Tl2BaPb2Te4 (C2/m)

Tl2BaPb2Te4 was derived from Cs2BaSn2Te4 (C2/m) by replacing Sn by Pb, then replacing Cs by Tl.

How was it computed?
PBEsol: plane-wave DFT (VASP), gave the structure
HSE06: hybrid DFT (VASP), at the PBEsol geometry
PET-OMat-S: machine-learned potential, relaxed for itself
r2SCAN: meta-GGA DFT (GPAW), at the PBEsol geometry

Computing times, on virtual CPUs of a shared Intel Xeon server
Method | k-points | One run
PBEsol (VASP) | 6×3×6 | not given
r2SCAN (GPAW) | 6×3×6 | 23 min on 8 CPUs
HLE17 (VASP) | 6×3×6 | not given
HSE06 (VASP) | 3×2×3 | not given
HSEsol (VASP) | 3×2×3 | not given
PET-OMat-S | n/a | under 1 s on 1 CPU
One run is the wall time to compute the 9-atom cell from scratch, at fixed geometry with those k-points, plus any analysis of its bands, orbitals and charges, which differs between methods.

Spin-orbit coupling is left out of the properties listed below, though the crystal holds Pb, Te and Tl.

Where are the atoms?
The crystal is monoclinic (C2/m). Its primitive cell in POSCAR format:
Tl2BaPb2Te4
1.0
0 4.5118 0
8.8771 0 0.315
-4.5312 -2.2559 -8.1803
Pb Te Tl Ba
2 4 2 1
Direct
0.2911 0.9233 0.5823
0.7089 0.0767 0.4177
0.2099 0.3058 0.4197
0.7901 0.6942 0.5803
0.4609 0.2449 0.9219
0.5391 0.7551 0.0781
0.1045 0.5321 0.209
0.8955 0.4679 0.791
0 0 0

What is known of its stability?
At 0 K, PET-OMat-S finds no imaginary vibration in a supercell of 18 atoms.

What does the calculation predict?
Property | Method and value
Band gap (eV) | PBEsol gives 0.49, HSE06 gives 0.85, r2SCAN gives 0.72
Formation energy (eV/atom) | PBEsol gives −0.537, PET-OMat-S gives −0.598
Volume per atom (Å³) | PBEsol gives 35.69, PET-OMat-S gives 39.29
Bulk modulus (GPa) | PET-OMat-S gives 17

In PBEsol the gap is indirect; the valence edge is mainly Te p and Pb s; the conduction edge is mainly Te p, Tl p and Pb p.